Relaxed structures: NbW2MoSe8

One point defect at a time was put into NbW2MoSe8: Se vacancy (site 7 of 8); W vacancy (site 1 of 2); Nb-on-W antisite (site 2 of 2). The perfect cell has 24 atoms. Its lattice was held, and the atoms relaxed.

NbW2MoSe8 (Cm), relaxed in r2SCAN+D3(BJ):
{"group": "Cm", "cell": {"a": 26.492, "b": 3.342, "c": 5.786, "beta": 102.61}, "sites": [["Mo", "2a", 0.375, 0.5, 0.2072], ["Nb", "2a", 0.125, 0.5, 0.3015], ["Se", "2a", 0.0589, 0, 0.3955], ["Se", "2a", 0.0618, 0.5, 0.8916], ["Se", "2a", 0.1882, 0.5, 0.0179], ["Se", "2a", 0.1911, 0, 0.5277], ["Se", "2a", 0.3113, 0, 0.9778], ["Se", "2a", 0.3115, 0.5, 0.4785], ["Se", "2a", 0.4385, 0.5, 0.6056], ["Se", "2a", 0.4387, 0, 0.105], ["W", "2a", 0.125, 0, 0.782], ["W", "2a", 0.375, 0, 0.7096]]}

NbW2MoSe8 (Cm), relaxed in rVV10:
{"group": "Cm", "cell": {"a": 26.761, "b": 3.394, "c": 5.878, "beta": 102.69}, "sites": [["Mo", "2a", 0.375, 0.5, 0.5428], ["Nb", "2a", 0.125, 0.5, 0.949], ["Se", "2a", 0.0584, 0, 0.7221], ["Se", "2a", 0.0611, 0.5, 0.2311], ["Se", "2a", 0.1889, 0.5, 0.3589], ["Se", "2a", 0.1916, 0, 0.8552], ["Se", "2a", 0.3107, 0, 0.6442], ["Se", "2a", 0.3109, 0.5, 0.144], ["Se", "2a", 0.4391, 0.5, 0.2721], ["Se", "2a", 0.4393, 0, 0.7728], ["W", "2a", 0.125, 0, 0.4675], ["W", "2a", 0.375, 0, 0.0403]]}

A neutral Se vacancy (site 7 of 8) in NbW2MoSe8 (Cm), 24-atom cell, relaxed in r2SCAN+D3(BJ):
23
Lattice="1.2024 -3.3417 -5.6599 1.2024 3.3417 -5.6599 12.043 -1.6709 5.5163" pbc="T T T"
Se 3.573 -0.002 -9.105
Mo 4.775 0 -6.866
Se 2.965 -1.673 -6.27
Se 2.967 1.673 -6.267
Se 9.466 -0.035 -5.815
Se 6.185 -1.67 -5.584
W 10.846 -1.671 -4.431
W 4.175 -1.67 -4.05
W 4.181 1.67 -4.049
Se 2.367 0.002 -3.443
Se 8.852 1.671 -3.071
Se 5.583 -3.338 -2.76
Se 5.584 -0.004 -2.76
Se 12.263 -1.671 -2.343
Nb 10.265 -3.199 -1.873
Nb 10.265 -0.143 -1.873
Mo 3.575 0 -1.206
Se 8.263 0.035 -0.155
Se 4.986 -1.671 0.073
Se 11.451 -3.372 0.458
Se 11.451 0.031 0.457
W 9.671 -1.671 1.068
Se 10.862 -1.671 3.302

A neutral Se vacancy (site 7 of 8) in NbW2MoSe8 (Cm), 24-atom cell, relaxed in rVV10:
23
Lattice="1.2215 -3.3944 -5.7494 1.2215 3.3944 -5.7494 12.1583 -1.6972 5.5873" pbc="T T T"
Se 3.605 -0.002 -9.254
Mo 4.83 0 -6.979
Se 2.988 -1.699 -6.375
Se 2.99 1.7 -6.372
Se 9.555 -0.035 -5.925
Se 6.269 -1.697 -5.676
W 10.957 -1.697 -4.506
W 4.221 -1.696 -4.119
W 4.227 1.697 -4.117
Se 2.378 0.002 -3.503
Se 8.93 1.697 -3.129
Se 5.658 -3.39 -2.806
Se 5.659 -0.004 -2.806
Se 12.412 -1.697 -2.388
Nb 10.373 -3.246 -1.918
Nb 10.372 -0.149 -1.918
Mo 3.611 0 -1.23
Se 8.333 0.035 -0.176
Se 5.05 -1.698 0.07
Se 11.577 -3.425 0.452
Se 11.577 0.03 0.452
W 9.768 -1.697 1.075
Se 10.98 -1.698 3.345

A neutral W vacancy (site 1 of 2) in NbW2MoSe8 (Cm), 24-atom cell, relaxed in r2SCAN+D3(BJ):
23
Lattice="1.2024 -3.3417 -5.6599 1.2024 3.3417 -5.6599 12.043 -1.6709 5.5163" pbc="T T T"
Se 3.553 0.003 -9.086
Mo 4.753 0.003 -6.844
Se 2.95 -1.668 -6.244
Se 2.949 1.674 -6.249
Se 9.597 -0.122 -5.673
Se 6.172 -1.662 -5.56
W 4.167 -1.668 -4.022
W 4.162 1.674 -4.028
Se 2.371 0.003 -3.393
Se 8.782 1.673 -3.034
Se 8.506 -1.669 -2.9
Se 5.559 -3.345 -2.731
Se 12.029 -1.668 -2.711
Se 5.563 0.009 -2.726
Nb 10.193 -3.176 -1.804
Nb 10.193 -0.161 -1.805
Mo 3.562 0.003 -1.168
Se 8.39 0.118 -0.015
Se 4.976 -1.674 0.099
Se 11.694 -2.885 0.383
Se 11.692 -0.448 0.385
W 9.571 -1.67 1.048
Se 10.774 -1.668 3.325

A neutral W vacancy (site 1 of 2) in NbW2MoSe8 (Cm), 24-atom cell, relaxed in rVV10:
23
Lattice="1.2215 -3.3944 -5.7494 1.2215 3.3944 -5.7494 12.1583 -1.6972 5.5873" pbc="T T T"
Se 3.579 0.003 -9.23
Mo 4.804 0.003 -6.95
Se 2.967 -1.696 -6.343
Se 2.966 1.701 -6.348
Se 9.688 -0.12 -5.798
Se 6.251 -1.688 -5.647
W 4.208 -1.694 -4.085
W 4.205 1.7 -4.091
Se 2.379 0.003 -3.446
Se 8.868 1.7 -3.098
Se 8.61 -1.696 -2.976
Se 5.628 -3.397 -2.771
Se 5.633 0.008 -2.766
Se 12.196 -1.695 -2.749
Nb 10.314 -3.232 -1.852
Nb 10.314 -0.158 -1.852
Mo 3.595 0.003 -1.185
Se 8.463 0.12 -0.05
Se 5.036 -1.701 0.103
Se 11.805 -2.969 0.383
Se 11.804 -0.418 0.384
W 9.665 -1.695 1.049
Se 10.904 -1.695 3.357

A neutral Nb-on-W antisite (site 2 of 2) in NbW2MoSe8 (Cm), 24-atom cell, relaxed in r2SCAN+D3(BJ):
24
Lattice="1.2024 -3.3417 -5.6599 1.2024 3.3417 -5.6599 12.043 -1.6709 5.5163" pbc="T T T"
Se 3.543 -0.023 -9.096
Mo 4.767 -0.012 -6.875
Se 2.943 -1.671 -6.302
Se 2.972 1.671 -6.269
Se 9.483 -0.003 -5.851
Se 6.201 -1.671 -5.61
W 10.869 -1.671 -4.519
Nb 4.167 -1.671 -4.053
W 4.164 1.671 -4.039
Se 2.34 0.024 -3.436
Se 8.802 -1.671 -3.079
Se 8.819 1.671 -3.074
Se 5.585 -3.365 -2.746
Se 5.585 0.024 -2.746
Se 12.171 -1.672 -2.363
Nb 10.295 -3.329 -1.819
Nb 10.296 -0.013 -1.821
Mo 3.565 0.013 -1.215
Se 8.281 0.003 -0.191
Se 4.958 -1.671 0.069
Se 11.475 -3.345 0.488
Se 11.473 0.003 0.487
W 9.669 -1.671 1.125
Se 10.952 -1.67 3.294

A neutral Nb-on-W antisite (site 2 of 2) in NbW2MoSe8 (Cm), 24-atom cell, relaxed in rVV10:
24
Lattice="1.2215 -3.3944 -5.7494 1.2215 3.3944 -5.7494 12.1583 -1.6972 5.5873" pbc="T T T"
Se 3.572 -0.021 -9.246
Mo 4.821 -0.014 -6.988
Se 2.962 -1.697 -6.406
Se 2.991 1.697 -6.375
Se 9.572 -0.001 -5.959
Se 6.284 -1.697 -5.701
W 10.989 -1.697 -4.612
Nb 4.212 -1.697 -4.123
W 4.209 1.697 -4.107
Se 2.35 0.022 -3.497
Se 8.889 -1.698 -3.137
Se 8.894 1.697 -3.135
Se 5.658 -3.416 -2.793
Se 5.659 0.022 -2.793
Se 12.306 -1.698 -2.41
Nb 10.403 -3.391 -1.856
Nb 10.403 -0.004 -1.858
Mo 3.6 0.014 -1.239
Se 8.351 0 -0.209
Se 5.023 -1.697 0.066
Se 11.611 -3.395 0.484
Se 11.609 0.001 0.483
W 9.768 -1.698 1.133
Se 11.08 -1.697 3.338
